Relaxed structures: Ga2Se3

In Ga2Se3, a fraction x of the Se atoms was replaced by Te. Every composition used one cell of 10 atoms with 6 of these sites, and the atoms and the lattice relaxed.

Ga2Se3 (C2/m), relaxed in vdW-DF2 (VASP):
{"group": "C2/m", "cell": {"a": 14.057, "b": 3.879, "c": 10.604, "beta": 97.0}, "sites": [["Ga", "4i", 0.166, 0, 0.4131], ["Ga", "4i", 0.1715, 0.5, 0.0657], ["Se", "4i", 0.0886, 0.5, 0.2546], ["Se", "4i", 0.1415, 0, 0.9123], ["Se", "4i", 0.1528, 0.5, 0.5868]]}

Ga2Se3 (C2/m), relaxed in LDA (GPAW):
{"group": "C2/m", "cell": {"a": 13.383, "b": 3.663, "c": 9.779, "beta": 99.36}, "sites": [["Ga", "4i", 0.164, 0, 0.4117], ["Ga", "4i", 0.1717, 0.5, 0.0598], ["Se", "4i", 0.0829, 0.5, 0.2486], ["Se", "4i", 0.1409, 0, 0.8953], ["Se", "4i", 0.1543, 0.5, 0.5923]]}

Ga2TeSe2 (Cm), unstable to distortion according to a learned potential, relaxed in rVV10 (our DFT code):
{"group": "Cm", "cell": {"a": 13.842, "b": 3.898, "c": 10.489, "beta": 98.67}, "sites": [["Ga", "2a", 0.1665, 0, 0.4106], ["Ga", "2a", 0.1713, 0.5, 0.0674], ["Ga", "2a", 0.3276, 0, 0.9401], ["Ga", "2a", 0.3351, 0.5, 0.5952], ["Se", "2a", 0.0894, 0.5, 0.2539], ["Se", "2a", 0.1533, 0.5, 0.5842], ["Se", "2a", 0.359, 0.5, 0.0926], ["Se", "2a", 0.4084, 0, 0.752], ["Te", "2a", 0.1284, 0, 0.8951], ["Te", "2a", 0.361, 0, 0.4088]]}

Ga2TeSe2 (Cm), unstable to distortion according to a learned potential, relaxed in vdW-DF2 (VASP):
{"group": "Cm", "cell": {"a": 14.45, "b": 4.009, "c": 10.919, "beta": 98.43}, "sites": [["Ga", "2a", 0.1695, 0.5, 0.067], ["Ga", "2a", 0.1713, 0, 0.409], ["Ga", "2a", 0.3241, 0, 0.9378], ["Ga", "2a", 0.3347, 0.5, 0.5974], ["Se", "2a", 0.0954, 0.5, 0.2545], ["Se", "2a", 0.1568, 0.5, 0.5791], ["Se", "2a", 0.3537, 0.5, 0.0857], ["Se", "2a", 0.4032, 0, 0.7541], ["Te", "2a", 0.1287, 0, 0.9003], ["Te", "2a", 0.3625, 0, 0.4151]]}

Ga2TeSe2 (Cm), unstable to distortion according to a learned potential, relaxed in LDA (GPAW):
{"group": "Cm", "cell": {"a": 13.576, "b": 3.771, "c": 10.068, "beta": 100.08}, "sites": [["Ga", "2a", 0.166, 0, 0.4095], ["Ga", "2a", 0.1721, 0.5, 0.0643], ["Ga", "2a", 0.3269, 0, 0.9438], ["Ga", "2a", 0.3356, 0.5, 0.5961], ["Se", "2a", 0.0881, 0.5, 0.2507], ["Se", "2a", 0.1547, 0.5, 0.5849], ["Se", "2a", 0.3586, 0.5, 0.1014], ["Se", "2a", 0.4097, 0, 0.7556], ["Te", "2a", 0.1294, 0, 0.8864], ["Te", "2a", 0.3589, 0, 0.4074]]}

Ga2Te2Se (Cm), unstable to distortion according to a learned potential, relaxed in rVV10 (our DFT code):
{"group": "Cm", "cell": {"a": 14.603, "b": 4.014, "c": 10.515, "beta": 98.8}, "sites": [["Ga", "2a", 0.1653, 0, 0.4123], ["Ga", "2a", 0.1702, 0.5, 0.0499], ["Ga", "2a", 0.328, 0, 0.9406], ["Ga", "2a", 0.3355, 0.5, 0.5822], ["Se", "2a", 0.15, 0, 0.8997], ["Se", "2a", 0.3358, 0, 0.4061], ["Te", "2a", 0.079, 0.5, 0.246], ["Te", "2a", 0.1532, 0.5, 0.6025], ["Te", "2a", 0.359, 0.5, 0.1115], ["Te", "2a", 0.424, 0, 0.7492]]}

Ga2Te2Se (Cm), unstable to distortion according to a learned potential, relaxed in vdW-DF2 (VASP):
{"group": "Cm", "cell": {"a": 15.246, "b": 4.126, "c": 10.984, "beta": 98.24}, "sites": [["Ga", "2a", 0.1659, 0, 0.4109], ["Ga", "2a", 0.1739, 0.5, 0.0527], ["Ga", "2a", 0.3293, 0, 0.9406], ["Ga", "2a", 0.3307, 0.5, 0.5834], ["Se", "2a", 0.1547, 0, 0.9073], ["Se", "2a", 0.333, 0, 0.4112], ["Te", "2a", 0.0846, 0.5, 0.2447], ["Te", "2a", 0.1511, 0.5, 0.5965], ["Te", "2a", 0.3591, 0.5, 0.1054], ["Te", "2a", 0.4177, 0, 0.7475]]}

Ga4Te5Se (Cm), unstable to distortion according to a learned potential, relaxed in r2SCAN+D3(BJ) (our DFT code):
{"group": "Cm", "cell": {"a": 14.499, "b": 3.959, "c": 10.767, "beta": 95.91}, "sites": [["Ga", "2a", 0.1691, 0, 0.42], ["Ga", "2a", 0.1778, 0.5, 0.0687], ["Ga", "2a", 0.326, 0, 0.9291], ["Ga", "2a", 0.3311, 0.5, 0.5755], ["Se", "2a", 0.3362, 0, 0.4098], ["Te", "2a", 0.0907, 0.5, 0.2641], ["Te", "2a", 0.1395, 0, 0.9094], ["Te", "2a", 0.1527, 0.5, 0.6012], ["Te", "2a", 0.3642, 0.5, 0.0894], ["Te", "2a", 0.4127, 0, 0.7326]]}

Ga4Te5Se (Cm), unstable to distortion according to a learned potential, relaxed in rVV10 (our DFT code):
{"group": "Cm", "cell": {"a": 14.525, "b": 4.063, "c": 10.71, "beta": 95.48}, "sites": [["Ga", "2a", 0.1657, 0, 0.4202], ["Ga", "2a", 0.1732, 0.5, 0.0677], ["Ga", "2a", 0.3301, 0, 0.9321], ["Ga", "2a", 0.3355, 0.5, 0.5728], ["Se", "2a", 0.3355, 0, 0.3994], ["Te", "2a", 0.0805, 0.5, 0.2663], ["Te", "2a", 0.1394, 0, 0.904], ["Te", "2a", 0.1552, 0.5, 0.6096], ["Te", "2a", 0.3637, 0.5, 0.0972], ["Te", "2a", 0.4213, 0, 0.7308]]}

Ga4Te5Se (Cm), unstable to distortion according to a learned potential, relaxed in vdW-DF2 (VASP):
{"group": "Cm", "cell": {"a": 15.141, "b": 4.179, "c": 11.194, "beta": 94.47}, "sites": [["Ga", "2a", 0.1674, 0, 0.4199], ["Ga", "2a", 0.1747, 0.5, 0.0696], ["Ga", "2a", 0.3304, 0, 0.9299], ["Ga", "2a", 0.332, 0.5, 0.5742], ["Se", "2a", 0.3341, 0, 0.4043], ["Te", "2a", 0.0863, 0.5, 0.2673], ["Te", "2a", 0.1425, 0, 0.9119], ["Te", "2a", 0.154, 0.5, 0.6053], ["Te", "2a", 0.3622, 0.5, 0.0889], ["Te", "2a", 0.4163, 0, 0.7288]]}

Ga4Te5Se (Cm), unstable to distortion according to a learned potential, relaxed in LDA (GPAW):
{"group": "Cm", "cell": {"a": 14.255, "b": 3.924, "c": 10.254, "beta": 97.69}, "sites": [["Ga", "2a", 0.1651, 0, 0.4176], ["Ga", "2a", 0.1745, 0.5, 0.0624], ["Ga", "2a", 0.3299, 0, 0.9374], ["Ga", "2a", 0.3348, 0.5, 0.576], ["Se", "2a", 0.3341, 0, 0.4014], ["Te", "2a", 0.0805, 0.5, 0.2579], ["Te", "2a", 0.1412, 0, 0.8927], ["Te", "2a", 0.1556, 0.5, 0.6082], ["Te", "2a", 0.3627, 0.5, 0.1084], ["Te", "2a", 0.4215, 0, 0.738]]}

Ga2Te3 (C2/m), unstable to distortion according to a learned potential, relaxed in r2SCAN+D3(BJ) (our DFT code):
{"group": "C2/m", "cell": {"a": 14.523, "b": 4.01, "c": 10.941, "beta": 97.63}, "sites": [["Ga", "4i", 0.1677, 0, 0.415], ["Ga", "4i", 0.1755, 0.5, 0.0648], ["Te", "4i", 0.091, 0.5, 0.2563], ["Te", "4i", 0.1376, 0, 0.9076], ["Te", "4i", 0.151, 0.5, 0.5921]]}

Ga2Te3 (C2/m), unstable to distortion according to a learned potential, relaxed in rVV10 (our DFT code):
{"group": "C2/m", "cell": {"a": 14.573, "b": 4.126, "c": 10.881, "beta": 98.79}, "sites": [["Ga", "4i", 0.1643, 0, 0.413], ["Ga", "4i", 0.1705, 0.5, 0.0581], ["Te", "4i", 0.0822, 0.5, 0.2513], ["Te", "4i", 0.1384, 0, 0.8952], ["Te", "4i", 0.1509, 0.5, 0.5969]]}

Ga2Te3 (C2/m), unstable to distortion according to a learned potential, relaxed in vdW-DF2 (VASP):
{"group": "C2/m", "cell": {"a": 15.178, "b": 4.23, "c": 11.448, "beta": 97.14}, "sites": [["Ga", "4i", 0.1674, 0, 0.4123], ["Ga", "4i", 0.1722, 0.5, 0.0625], ["Te", "4i", 0.0885, 0.5, 0.2551], ["Te", "4i", 0.1398, 0, 0.907], ["Te", "4i", 0.1508, 0.5, 0.5925]]}

Ga2Te3 (C2/m), unstable to distortion according to a learned potential, relaxed in LDA (GPAW):
{"group": "C2/m", "cell": {"a": 14.306, "b": 3.989, "c": 10.378, "beta": 100.81}, "sites": [["Ga", "4i", 0.164, 0, 0.4109], ["Ga", "4i", 0.1708, 0.5, 0.0532], ["Te", "4i", 0.081, 0.5, 0.245], ["Te", "4i", 0.1398, 0, 0.8844], ["Te", "4i", 0.1531, 0.5, 0.5972]]}
